Magnetic moments of Ho2Co2In (Pbam)

The starting structure is that of Nd2Ni2In (Pbam), with Nd replaced by Ho, and Ni replaced by Co.

VASP relaxed the atoms and the lattice in PBE, with PBE PAW potentials (Co, In_d, Ho_3), a 520 eV cutoff, Gaussian smearing of 0.1 eV and 7×4×2 k-points along the computed cell's own vectors. The spins are collinear and spin–orbit coupling is left out, so no moment has an orbital part. An atom's moment is the part within a sphere round it, so the atoms' moments needn't add up to the cell's. In a test, such moments on V to Ni lay typically 0.2 to 0.4 μB from measured ordered moments. In a test, a search of spin orders like the one below ended with antiparallel spins for three in four known antiferromagnets, and with parallel ones for seven in eight ferromagnets.

Computing times, on virtual CPUs of a shared Intel Xeon server
Method | k-points | Work | Runs | Total CPU time
PBE (VASP) | 7×4×2 | 1 cell of 20 atoms, relaxed | 10 | 15 h
A total includes any relaxation, mostly from another method's geometry, and further runs for band edges, spin states, other properties or references, whose cells and meshes can differ.

The relaxed crystal lies within 0.1 Å of the higher symmetry P4/mbm. In a test of crystals so near a higher symmetry, about one in twenty had stopped over 1 meV per atom short of its minimum. The 4f electrons of Ho are frozen in the core, as in Ho³⁺, so no computed moment includes theirs. By Hund's rules the free ion has 10 μB, from spin and orbit together, and a crystal's field can lower that. The PBE formation energy is against the pure elements, each relaxed by the same method, and has no fitted corrections. In a test on known compounds, such values lay typically 0.05 eV per atom from measured enthalpies, and over 0.18 in one case of ten. It doesn't show whether the crystal is stable against other compounds.

Property | Method and value
Net spin moment of the 20-atom cell, without the 4f electrons of Ho | PBE gives 0.00 μB
Formation energy | PBE gives −0.297 eV/atom
Volume | PBE gives 19.70 Å³ per atom

In PBE the state given has antiparallel spins that cancel, and no gap or one of under 0.1 eV. Its spins started with sizes of 2.5 μB on Co. The cell was doubled to hold this order. The crystal was first relaxed from a start with parallel spins, and two other patterns of signs were then tried at that geometry. The lower lay 12 meV per atom of Co below the first state, so it was relaxed in its turn and is the one given. The first had no atom with a moment of 0.1 μB or more, with a net moment of 0.01 μB for this cell. An order that wasn't tried may lie lower. The relaxation kept the symmetry of the atoms and their starting spins. Any distortions of under 0.02 Å were then averaged out.

The crystal is orthorhombic (Pbam). Its 20-atom cell in POSCAR format:
Ho2Co2In
1.0
0 0 3.9046
7.0908 0 0
0 14.2304 0
Co In Ho
8 4 8
Direct
0 0.614 0.4446
0 0.386 0.0554
0 0.114 0.3054
0 0.886 0.1946
0 0.614 0.9446
0 0.386 0.5554
0 0.114 0.8054
0 0.886 0.6946
0 0.5 0.25
0 0 0
0 0.5 0.75
0 0 0.5
0.5 0.1784 0.1605
0.5 0.8216 0.3395
0.5 0.6784 0.0895
0.5 0.3216 0.4105
0.5 0.1784 0.6605
0.5 0.8216 0.8395
0.5 0.6784 0.5895
0.5 0.3216 0.9105

Spin moments in μB, without the 4f electrons of Ho, in the same order of atoms:
PBE: 0.72 −0.68 0.72 0.68 −0.72 0.68 −0.72 −0.68 −0.01 0.01 0.01 −0.01 −0.03 −0.11 0.03 −0.11 0.03 0.11 −0.03 0.11